Crystal record: V6Fe16Si7 (Fm-3m)

The starting structure is that of Ta6Fe16Si7 (Fm-3m), with Ta replaced by V.

Method
VASP relaxed the atoms and the lattice in PBE, with PBE PAW potentials (Si, V_pv, Fe_pv), a 520 eV cutoff, Gaussian smearing of 0.1 eV and 4×4×4 k-points along the computed cell's own vectors. The spins are collinear and spin–orbit coupling is left out, so no moment has an orbital part. An atom's moment is the part within a sphere round it, so the atoms' moments needn't add up to the cell's. In a test, such moments on V to Ni lay typically 0.2 to 0.4 μB from measured ordered moments.

Computing times, on virtual CPUs of a shared Intel Xeon server
Method | k-points | Work | Runs | Total CPU time
PBE (VASP) | 4×4×4 | 1 cell of 29 atoms, relaxed | 4 | 2.9 h
A total includes any relaxation, mostly from another method's geometry, and further runs for band edges, spin states, other properties or references, whose cells and meshes can differ.

The PBE formation energy is against the pure elements, each relaxed by the same method, and has no fitted corrections. In a test on known compounds, such values lay typically 0.05 eV per atom from measured enthalpies, and over 0.18 in one case of ten. It doesn't show whether the crystal is stable against other compounds.

Structure
The crystal is cubic, Fm-3m (No. 225), with a = 11.062 Å. These and the sites are of the conventional cell, and the computed one has 29 atoms.

Element | Site | Position | Spin moment in PBE (μB)
Si | 4b | 0, 0, 1/2 | −0.08
Si | 24d | 0, 1/4, 1/4 | −0.02
V | 24e | 0, 0, 0.1950 | −0.72
Fe | 32f | 0.1674, 0.1674, 0.1674 | 1.00
Fe | 32f | 0.1191, 0.1191, 0.3809 | 1.39

Results
Net spin moment of the 29-atom cell: PBE gives 13.88 μB
Formation energy: PBE gives −0.306 eV/atom
Volume: PBE gives 11.67 Å³ per atom

In PBE the state given has antiparallel spins that don't cancel, and no gap or one of under 0.1 eV. Its spins started with sizes of 2.5 μB on V and 3 μB on Fe. The crystal was relaxed from a start with parallel spins. No other order was tried, so the true one is left open. The relaxation kept the symmetry of the atoms and their starting spins. Any distortions of under 0.02 Å were then averaged out.